EuFe3Al2 (P6/mmm)

The starting structure is that of DyCo3Ga2 (P6/mmm), with Dy replaced by Eu, Ga replaced by Al, and Co replaced by Fe.

Method
VASP relaxed the atoms and the lattice in PBE+U, with PBE PAW potentials (Al, Fe_pv, Eu), a 520 eV cutoff, Gaussian smearing of 0.1 eV, U = 6 eV on Eu f and 4×4×7 k-points along the computed cell's own vectors. The spins are collinear and spin–orbit coupling is left out, so no moment has an orbital part. An atom's moment is the part within a sphere round it, so the atoms' moments needn't add up to the cell's. In a test, such moments on V to Ni lay typically 0.2 to 0.4 μB from measured ordered moments.

Computing times, on virtual CPUs of a shared server
Method | k-points | Work | Runs | Total CPU time
PBE+U (VASP) | 4×4×7 | 1 cell of 18 atoms, relaxed | 4 | 34 h
A total includes any relaxation, mostly from another method's geometry, and further runs for band edges, spin states, other properties or references, whose cells and meshes can differ.

The PBE+U formation energy is against the pure elements, each relaxed by the same method, and has no fitted corrections. In a test on known compounds, such values lay typically 0.05 eV per atom from measured enthalpies, and over 0.18 in one case of ten. It doesn't show whether the crystal is stable against other compounds.

Results
Net spin moment of the 18-atom cell: PBE+U gives 3.29 μB
Formation energy: PBE+U gives −0.071 eV/atom
Volume: PBE+U gives 16.37 Å³ per atom

In PBE+U the state given has antiparallel spins that don't cancel, and no gap or one of under 0.1 eV. Its spins started with sizes of 3 μB on Fe and 7 μB on Eu. The crystal was relaxed from a start with the spin of Eu opposed to those of the 3d metals. No other order was tried, so the true one is left open. The relaxation kept the symmetry of the atoms and their starting spins. Any distortions of under 0.02 Å were then averaged out.

Structure
The crystal is hexagonal, P6/mmm (No. 191), with a = 9.060 Å, c = 4.144 Å. These and the sites are of the conventional cell, and the computed one has 18 atoms.

Element | Site | Position | Spin moment in PBE+U (μB)
Al | 6k | 0, 0.3173, 1/2 | 0.04
Fe | 3f | 0, 1/2, 0 | −2.16
Fe | 6l | 0.1805, 0.3610, 0 | −2.12
Eu | 1a | 0, 0, 0 | 6.72
Eu | 2d | 1/3, 2/3, 1/2 | 6.73